Relaxed structures: Li2RuSnO6

Films of Li2RuSnO6 with (100) faces were cut to different thicknesses. Each has the bulk's composition, and bare surfaces. Indices refer to the conventional cell of the ordered crystal (Pnn2). The in-plane lattice was held at the bulk's, and all atoms relaxed.

Li2RuSnO6 (Pnn2), spin-polarized, relaxed in PBEsol:
{"group": "Pnn2", "cell": {"a": 4.916, "b": 5.17, "c": 8.469}, "sites": [["Li", "2a", 0, 0, 0.0098], ["Li", "2b", 0, 0.5, 0.3921], ["O", "4c", 0.2035, 0.3411, 0.6208], ["O", "4c", 0.2115, 0.8089, 0.783], ["O", "4c", 0.2341, 0.3389, 0.9391], ["Ru", "2b", 0, 0.5, 0.7917], ["Sn", "2a", 0, 0, 0.5988]]}

The (100) surface of Li2RuSnO6 (Pnn2), 4.9 Å film, spin-polarized, relaxed in r2SCAN:
20
Lattice="5.1896 0 0 0 8.4448 0 0 0 17.7605" pbc="T T F"
O 1.814 0.578 6.452
O 4.211 2.059 6.767
O 1.684 3.313 6.909
Li 5.159 0.159 7.488
Ru 2.485 1.685 7.516
Li 2.544 4.702 7.924
Sn 5.184 3.253 8.113
O 3.534 0.542 8.671
O 0.803 7.477 8.846
O 1.125 1.75 8.893
O 3.398 3.254 8.915
O 3.72 5.972 8.867
O 0.939 4.765 9.09
Sn 2.59 7.475 9.648
Li 5.138 0.48 9.837
Ru 5.08 5.908 10.245
Li 2.564 4.381 10.272
O 4.279 7.535 10.851
O 1.616 6.281 10.993
O 4.408 4.801 11.308

The (100) surface of Li2RuSnO6 (Pnn2), 4.9 Å film, spin-polarized, relaxed in PBEsol:
20
Lattice="5.1702 0 0 0 8.4693 0 0 0 17.7605" pbc="T T F"
O 1.81 0.565 6.485
O 4.205 2.021 6.773
O 1.69 3.299 6.892
Li 5.146 0.194 7.506
Ru 2.484 1.695 7.543
Li 2.53 4.725 7.89
Sn 5.16 3.266 8.099
O 3.521 0.571 8.717
O 1.113 1.754 8.899
O 3.362 3.268 8.895
O 3.698 5.989 8.861
O 0.777 7.502 8.865
O 0.936 4.805 9.043
Sn 2.575 7.5 9.662
Li 5.115 0.491 9.87
Ru 5.069 5.93 10.218
Li 2.561 4.429 10.254
O 4.275 7.534 10.868
O 1.62 6.256 10.987
O 4.395 4.799 11.275

The (100) surface of Li2RuSnO6 (Pnn2), 7.4 Å film, spin-polarized, relaxed in r2SCAN:
30
Lattice="5.1896 0 0 0 8.4448 0 0 0 20.2186" pbc="T T F"
O 1.858 0.447 6.458
O 4.246 1.832 6.725
O 1.697 3.171 6.726
Ru 2.54 1.622 7.466
Li 5.177 0.138 7.707
Li 2.54 4.966 7.949
Sn 0.046 3.245 7.96
O 3.404 3.347 8.587
O 3.482 0.582 8.765
O 1.098 1.725 8.767
O 0.881 4.772 8.936
O 3.594 6.199 9.026
O 0.849 7.52 9.069
Li 0 0.711 10.109
Li 2.595 4.03 10.109
Ru 0 6.096 10.109
Sn 2.595 7.696 10.109
O 4.34 7.52 11.149
O 1.595 6.199 11.193
O 4.308 4.772 11.283
O 1.707 0.582 11.454
O 4.091 1.725 11.452
O 1.786 3.347 11.632
Sn 5.144 3.245 12.259
Li 2.65 4.966 12.269
Li 0.013 0.138 12.512
Ru 2.65 1.622 12.753
O 0.943 1.832 13.494
O 3.493 3.171 13.492
O 3.331 0.447 13.76

The (100) surface of Li2RuSnO6 (Pnn2), 7.4 Å film, spin-polarized, relaxed in PBEsol:
30
Lattice="5.1702 0 0 0 8.4693 0 0 0 20.2186" pbc="T T F"
O 1.857 0.465 6.452
O 4.249 1.852 6.723
O 1.724 3.2 6.746
Ru 2.538 1.629 7.478
Li 0.015 0.167 7.688
Li 2.527 4.937 7.919
Sn 0.049 3.249 7.959
O 3.389 3.334 8.62
O 3.501 0.571 8.752
O 1.116 1.722 8.773
O 0.873 4.805 8.935
O 3.584 6.189 9.045
O 0.839 7.531 9.064
Li 0 0.715 10.109
Li 2.585 4.081 10.109
Ru 0 6.108 10.109
Sn 2.585 7.745 10.109
O 1.586 6.189 11.173
O 4.331 7.531 11.154
O 4.297 4.805 11.284
O 4.055 1.722 11.445
O 1.669 0.571 11.467
O 1.781 3.334 11.599
Sn 5.121 3.249 12.259
Li 2.644 4.937 12.3
Li 5.156 0.167 12.53
Ru 2.632 1.629 12.741
O 0.921 1.852 13.496
O 3.446 3.2 13.473
O 3.313 0.465 13.767

The (100) surface of Li2RuSnO6 (Pnn2), 9.8 Å film, spin-polarized, relaxed in r2SCAN:
40
Lattice="5.1896 0 0 0 8.4448 0 0 0 22.6767" pbc="T T F"
O 1.857 0.262 6.587
O 1.576 2.99 6.603
O 4.123 1.84 6.66
Ru 2.481 1.583 7.44
Li 5.06 0.095 7.852
Sn 5.183 3.262 7.904
Li 2.531 5.071 8.203
O 3.332 3.391 8.479
O 0.737 4.919 8.64
O 3.421 0.708 8.828
O 1.073 1.783 8.76
O 3.593 6.395 8.933
O 0.877 7.584 9.072
Ru 5.162 6.13 9.994
Sn 2.588 7.752 10.161
Li 3.149 3.271 10.312
Li 0.089 0.849 10.513
O 4.35 4.733 11.092
O 1.548 6.222 11.147
O 4.357 7.531 11.116
O 4.143 2 11.53
O 1.755 0.511 11.584
O 1.762 3.309 11.561
Li 2.684 5.071 12.163
Li 0.554 7.494 12.365
Sn 5.183 3.529 12.516
Ru 2.567 1.908 12.683
O 3.472 3.362 13.605
O 0.998 2.173 13.743
O 0.826 4.931 13.848
O 3.668 6.005 13.916
O 3.332 0.697 14.036
O 0.737 7.614 14.198
Li 5.126 0.849 14.474
Li 2.465 4.317 14.825
Sn 2.588 7.484 14.773
Ru 5.075 5.805 15.237
O 1.529 6.062 16.016
O 4.452 4.485 16.09
O 4.17 7.212 16.074

The (100) surface of Li2RuSnO6 (Pnn2), 9.8 Å film, spin-polarized, relaxed in PBEsol (doubtful):
40
Lattice="5.1702 0 0 0 8.4693 0 0 0 22.6767" pbc="T T F"
O 1.837 0.353 6.557
O 4.186 1.815 6.7
O 1.663 3.104 6.666
Ru 2.479 1.611 7.485
Li 5.076 0.175 7.77
Sn 5.164 3.244 7.868
Li 2.502 4.993 8.122
O 3.339 3.369 8.546
O 0.712 4.937 8.688
O 3.47 0.683 8.838
O 1.095 1.794 8.8
O 3.547 6.314 8.95
O 0.825 7.569 9.03
Ru 5.119 6.114 9.988
Sn 2.556 7.782 10.09
Li 3.108 3.297 10.346
Li 0.016 0.88 10.41
O 4.334 4.771 11.12
O 1.517 6.246 11.12
O 4.327 7.544 11.063
O 1.749 0.536 11.557
O 4.102 2.012 11.557
O 1.742 3.309 11.613
Li 2.601 5.115 12.267
Li 0.523 7.532 12.331
Sn 5.141 3.548 12.587
Ru 2.534 1.879 12.689
O 3.41 3.334 13.646
O 0.962 2.079 13.726
O 0.885 4.918 13.839
O 3.681 6.028 13.877
O 3.297 0.703 13.989
O 0.754 7.603 14.131
Li 5.087 0.758 14.555
Sn 2.579 7.478 14.808
Li 2.491 4.409 14.907
Ru 5.064 5.846 15.192
O 1.601 6.05 15.977
O 4.248 7.339 16.01
O 4.422 4.587 16.12
